Relaxed structures: Pb3ZrTi2O9

One point defect at a time was put into Pb3ZrTi2O9: O vacancy (next to 1 Ti); Zr-on-Ti antisite. The perfect cell has 30 atoms. Its lattice was held, and the atoms relaxed.

A neutral O vacancy (next to 1 Ti) in Pb3ZrTi2O9 (Cmm2), 30-atom cell, relaxed in PBE:
29
Lattice="0 -5.5681 -4.6146 0 5.5681 -4.6146 8.3536 -2.7841 0" pbc="T T T"
Pb 0.013 0.008 -8.541
O 6.88 -4.122 -7.017
O 4.181 -1.398 -7.018
O 6.901 -1.444 -7.004
O 1.419 -1.306 -6.959
O 1.447 1.359 -6.994
Zr 0.023 -2.78 -6.523
Ti 5.535 -2.788 -6.486
Ti 2.8 -0.025 -6.518
Zr 8.339 -0.001 -6.46
O 2.874 -5.57 -4.752
O 2.813 -0.001 -4.771
O 5.536 -2.789 -4.75
O 8.33 -5.523 -4.565
O 8.262 -0.05 -4.517
Pb 3.111 2.787 -4.141
Pb 5.56 -5.64 -3.989
Pb 5.569 0.052 -3.975
Pb 2.77 -2.781 -3.934
Pb 0.03 -0.006 -3.889
O 4.169 -4.163 -2.361
O 4.158 -1.404 -2.367
O 4.166 1.404 -2.398
O 6.888 -4.112 -2.266
O 1.452 -1.365 -2.339
O 6.856 -1.434 -2.295
O 1.41 1.297 -2.287
Ti 5.489 -2.779 -2.021
Ti 2.813 0.027 -1.884
